Relaxed structures: InAlAsSb

In InAlAsSb, every As atom was replaced by N or P. Each began in the structure of InAlAsSb, and the atoms and the lattice relaxed within its symmetry.

InAlAsSb (P3m1), relaxed in BLYP (VASP):
{"group": "P3m1", "cell": {"a": 4.461, "c": 7.323}, "sites": [["Al", "1a", 0, 0, 0.0145], ["As", "1a", 0, 0, 0.3599], ["In", "1b", "1/3", "2/3", 0.4884], ["Sb", "1b", "1/3", "2/3", 0.8882]]}

InAlNSb (P3m1), relaxed in r2SCAN (our DFT code):
{"group": "P3m1", "cell": {"a": 3.901, "c": 6.545}, "sites": [["Al", "1a", 0, 0, 0.0732], ["In", "1b", "1/3", "2/3", 0.443], ["N", "1a", 0, 0, 0.3569], ["Sb", "1b", "1/3", "2/3", 0.878]]}

InAlNSb (P3m1), relaxed in BLYP (VASP):
{"group": "P3m1", "cell": {"a": 4.031, "c": 6.696}, "sites": [["Al", "1a", 0, 0, 0.0714], ["In", "1b", "1/3", "2/3", 0.4452], ["N", "1a", 0, 0, 0.3517], ["Sb", "1b", "1/3", "2/3", 0.8827]]}

InAlPSb (P3m1), relaxed in BLYP (VASP):
{"group": "P3m1", "cell": {"a": 4.379, "c": 7.173}, "sites": [["Al", "1a", 0, 0, 0.0224], ["In", "1b", "1/3", "2/3", 0.4814], ["P", "1a", 0, 0, 0.3594], ["Sb", "1b", "1/3", "2/3", 0.8878]]}

InAlPSb (P3m1), held on the lattice of InAlAsSb, relaxed in r2SCAN (our DFT code):
{"group": "P3m1", "cell": {"a": 4.332, "c": 7.112}, "sites": [["Al", "1a", 0, 0, 0.0224], ["In", "1b", "1/3", "2/3", 0.481], ["P", "1a", 0, 0, 0.3612], ["Sb", "1b", "1/3", "2/3", 0.8864]]}

InAlPSb (P3m1), held on the lattice of InAlAsSb, relaxed in BLYP (VASP):
{"group": "P3m1", "cell": {"a": 4.462, "c": 7.32}, "sites": [["Al", "1a", 0, 0, 0.0229], ["In", "1b", "1/3", "2/3", 0.4811], ["P", "1a", 0, 0, 0.358], ["Sb", "1b", "1/3", "2/3", 0.889]]}
